Crystal record: InGa2B2P5 (R3m)

The starting structure is that of GaP (F-43m), with 2/5 of the Ga replaced by B and 1/5 of the Ga replaced by In in one ordered arrangement.

Our DFT code relaxed the cell in r2SCAN, with our DFT code's soft PAW datasets, plane waves to 500 eV, Gaussian smearing of 0.1 eV. That geometry also served for the hybrid HSE06 (our DFT code). A copy was also relaxed with PBEsol (our DFT code).

Computing times, on virtual CPUs of a shared AMD EPYC server
Method | k-points | One run
r2SCAN (our DFT code) | 10×10×10 | 3.4 min on 1 CPU
r2SCAN (VASP) | 10×10×10 | not given
PBEsol (our DFT code) | 10×10×10 | 1.7 min on 1 CPU
r2SCAN+D3(BJ) (our DFT code) | 10×10×10 | 1.7 min on 1 CPU
SCAN+rVV10 (VASP) | 10×10×10 | not given
HSE06 (our DFT code) | 6×6×6 | 92 s on 4 CPUs
M06-SX (VASP) | 4×4×4 | not given
One run is the wall time to compute the 10-atom cell from scratch, at fixed geometry with those k-points, plus any analysis of its bands, orbitals and charges, which differs between methods. Semilocal runs correct the energies, forces and stresses of M06-SX (VASP) for a coarse k-mesh, and a single run's time leaves them out.

The formation energy's elemental references include orthorhombic P. For the thermal conductivity, force constants were fitted to randomly displaced supercells, with k-meshes of their own, for the phonons' Boltzmann equation with three-phonon, four-phonon and isotope scattering. The crystal is perfect, ordered and at its 0 K volume, and conduction and scattering by electrons are left out. With r2SCAN or PBEsol, half of about 90 measured crystals came within a fifth and nine in ten within a factor of 2, not counting the softest and most anharmonic, for which no value is given. A random alloy can conduct several times less than an ordered one, and tens of times less if its masses differ widely.

Method | Band gap (eV) | Formation energy (eV/atom) | Volume per atom (Å³) | Mean lattice thermal conductivity at 300 K (W/(m K))
r2SCAN | 0.37 | −0.141 | 17.73 | 15.8
HSE06 | 0.78 | n/a | n/a | n/a
PBEsol | 0.02 | −0.061 | 17.45 | n/a

In r2SCAN the gap is nearly direct; the valence edge is mainly P p.

At 0 K, r2SCAN finds no imaginary vibration at the zone centre.

The crystal is trigonal, R3m (No. 160, hexagonal axes), with a = 3.657 Å, c = 45.916 Å. Its sites are B 3a (0, 0, 0.5970), 3a (0, 0, 0.4005); P 3a (0, 0, 0.9437), 3a (0, 0, 0.5544), 3a (0, 0, 0.1509), 3a (0, 0, 0.7471), 3a (0, 0, 0.3581); Ga 3a (0, 0, 0.2015), 3a (0, 0, 0.7981); In 3a (0, 0, 0.9987).